Relaxed structures: AlInN2

Biaxial strain was applied to AlInN2 in the (001) plane. Positive strain is tensile. Indices refer to the conventional cell of the ordered crystal (Cm). The atoms and the rest of the lattice relaxed, so that the only stress is the imposed one.

AlInN2 (Cm), -0.75% biaxial strain in the (001) plane, relaxed in r2SCAN:
{"group": "Cm", "cell": {"a": 12.026, "b": 3.278, "c": 5.799, "beta": 117.34}, "sites": [["Al", "2a", 0.2536, 0, 0.5894], ["Al", "2a", 0.4937, 0.5, 0.6566], ["In", "2a", 0.0051, 0.5, 0.172], ["In", "2a", 0.2435, 0.5, 0.072], ["N", "2a", 0.1737, 0, 0.8091], ["N", "2a", 0.2048, 0.5, 0.399], ["N", "2a", 0.4362, 0, 0.7522], ["N", "2a", 0.4396, 0.5, 0.2997]]}

AlInN2 (Cm), -0.75% biaxial strain in the (001) plane, relaxed in PBEsol:
{"group": "Cm", "cell": {"a": 12.034, "b": 3.282, "c": 5.787, "beta": 117.38}, "sites": [["Al", "2a", 0.0066, 0, 0.3426], ["Al", "2a", 0.2464, 0.5, 0.4106], ["In", "2a", 0.2564, 0, 0.9284], ["In", "2a", 0.4946, 0, 0.8276], ["N", "2a", 0.0605, 0, 0.7013], ["N", "2a", 0.0639, 0.5, 0.2473], ["N", "2a", 0.2952, 0, 0.6018], ["N", "2a", 0.3265, 0.5, 0.1905]]}

AlInN2 (Cm), +0.75% biaxial strain in the (001) plane, relaxed in r2SCAN:
{"group": "Cm", "cell": {"a": 12.208, "b": 3.328, "c": 5.767, "beta": 118.07}, "sites": [["Al", "2a", 0.0062, 0, 0.3429], ["Al", "2a", 0.2459, 0.5, 0.4098], ["In", "2a", 0.2568, 0, 0.9284], ["In", "2a", 0.4947, 0, 0.8244], ["N", "2a", 0.0609, 0, 0.7039], ["N", "2a", 0.0637, 0.5, 0.25], ["N", "2a", 0.2952, 0, 0.5995], ["N", "2a", 0.3266, 0.5, 0.1911]]}

AlInN2 (Cm), +0.75% biaxial strain in the (001) plane, relaxed in PBEsol:
{"group": "Cm", "cell": {"a": 12.211, "b": 3.331, "c": 5.753, "beta": 118.08}, "sites": [["Al", "2a", 0.0064, 0, 0.6708], ["Al", "2a", 0.2459, 0.5, 0.082], ["In", "2a", 0.2567, 0, 0.5845], ["In", "2a", 0.4944, 0, 0.1649], ["N", "2a", 0.061, 0, 0.4169], ["N", "2a", 0.0637, 0.5, 0.8778], ["N", "2a", 0.2952, 0, 0.9903], ["N", "2a", 0.3267, 0.5, 0.4628]]}

AlInN2 (Cm), +1.5% biaxial strain in the (001) plane, relaxed in r2SCAN:
{"group": "Cm", "cell": {"a": 12.201, "b": 3.353, "c": 5.751, "beta": 117.57}, "sites": [["Al", "2a", 0.0061, 0, 0.6696], ["Al", "2a", 0.2457, 0.5, 0.0819], ["In", "2a", 0.2569, 0, 0.5853], ["In", "2a", 0.4946, 0, 0.1665], ["N", "2a", 0.0611, 0, 0.4165], ["N", "2a", 0.0636, 0.5, 0.8761], ["N", "2a", 0.2952, 0, 0.9917], ["N", "2a", 0.3267, 0.5, 0.4624]]}

AlInN2 (Cm), +1.5% biaxial strain in the (001) plane, relaxed in PBEsol:
{"group": "Cm", "cell": {"a": 12.179, "b": 3.356, "c": 5.736, "beta": 117.37}, "sites": [["Al", "2a", 0.0063, 0, 0.6709], ["Al", "2a", 0.2456, 0.5, 0.082], ["In", "2a", 0.2568, 0, 0.5846], ["In", "2a", 0.4943, 0, 0.1664], ["N", "2a", 0.0612, 0, 0.4154], ["N", "2a", 0.0637, 0.5, 0.8764], ["N", "2a", 0.2952, 0, 0.9912], ["N", "2a", 0.3269, 0.5, 0.4631]]}

AlInN2 (Cm), +1.5% biaxial strain in the (001) plane, other dimensions held, relaxed in r2SCAN:
{"group": "Cm", "cell": {"a": 12.299, "b": 3.353, "c": 5.802, "beta": 118.05}, "sites": [["Al", "2a", 0.0059, 0, 0.343], ["Al", "2a", 0.2461, 0.5, 0.4101], ["In", "2a", 0.2565, 0, 0.9279], ["In", "2a", 0.4949, 0, 0.8244], ["N", "2a", 0.0608, 0, 0.7039], ["N", "2a", 0.0638, 0.5, 0.2505], ["N", "2a", 0.2956, 0, 0.5999], ["N", "2a", 0.3263, 0.5, 0.1902]]}

AlInN2 (Cm), +1.5% biaxial strain in the (001) plane, other dimensions held, relaxed in PBEsol:
{"group": "Cm", "cell": {"a": 12.299, "b": 3.356, "c": 5.789, "beta": 118.03}, "sites": [["Al", "2a", 0.0061, 0, 0.67], ["Al", "2a", 0.2461, 0.5, 0.0821], ["In", "2a", 0.2564, 0, 0.5846], ["In", "2a", 0.4947, 0, 0.1653], ["N", "2a", 0.0608, 0, 0.4165], ["N", "2a", 0.0639, 0.5, 0.8776], ["N", "2a", 0.2956, 0, 0.9908], ["N", "2a", 0.3264, 0.5, 0.4631]]}
